Relaxed structures: RuAl2

In RuAl2, one Al atom in 16 was replaced by Ga or Sn. All runs used one cell of 24 atoms, in which the atoms and the lattice relaxed.

Ga substituting for Al in RuAl2 (P4/mmm), 1 in 16, relaxed in PBEsol (VASP):
{"group": "Immm", "cell": {"a": 8.359, "b": 8.364, "c": 11.354}, "sites": [["Al", "2a", 0, 0, 0], ["Al", "2b", 0, 0.5, 0.5], ["Al", "2c", 0, 0, 0.5], ["Al", "4i", 0, 0, 0.2491], ["Al", "4j", 0, 0.5, 0.2506], ["Al", "8k", 0.25, 0.25, 0.25], ["Al", "8n", 0.2495, 0.2505, 0.5], ["Ga", "2d", 0, 0.5, 0], ["Ru", "8l", 0, 0.2497, 0.3749], ["Ru", "8l", 0, 0.2508, 0.1248]]}

Sn substituting for Al in RuAl2 (P4/mmm), 1 in 16, relaxed in PBEsol (VASP):
{"group": "Immm", "cell": {"a": 8.365, "b": 8.468, "c": 11.398}, "sites": [["Al", "2a", 0, 0, 0], ["Al", "2b", 0, 0.5, 0.5], ["Al", "2c", 0, 0, 0.5], ["Al", "4i", 0, 0, 0.2524], ["Al", "4j", 0, 0.5, 0.2553], ["Al", "8k", 0.25, 0.25, 0.25], ["Al", "8n", 0.2485, 0.2592, 0.5], ["Ru", "8l", 0, 0.2458, 0.1266], ["Ru", "8l", 0, 0.2504, 0.3754], ["Sn", "2d", 0, 0.5, 0]]}
